Relaxed structures: Ag5Al4

The crystal structure of Ag5Al4 was changed from P-1 to I4/mmm or P63/mcm. The composition was held, and the atoms and the lattice relaxed within each structure's symmetry.

Ag5Al4 (I4/mmm), relaxed in r2SCAN (VASP):
{"group": "I4/mmm", "cell": {"a": 8.719, "c": 3.88}, "sites": [["Ag", "2a", 0, 0, 0], ["Ag", "8i", 0, 0.3251, 0], ["Al", "8h", 0.1654, 0.1654, 0.5]]}

Ag5Al4 (I4/mmm), relaxed in PBEsol (VASP):
{"group": "I4/mmm", "cell": {"a": 8.688, "c": 3.846}, "sites": [["Ag", "2a", 0, 0, 0], ["Ag", "8i", 0, 0.326, 0], ["Al", "8h", 0.1654, 0.1654, 0.5]]}

Ag5Al4 (P63/mcm), unstable to distortion according to a learned potential, relaxed in PBEsol (VASP):
{"group": "P6_3/mcm", "cell": {"a": 7.747, "c": 5.63}, "sites": [["Ag", "4d", "1/3", "2/3", 0], ["Ag", "6g", 0, 0.3182, 0.25], ["Al", "2b", 0, 0, 0], ["Al", "6g", 0, 0.3469, 0.75]]}
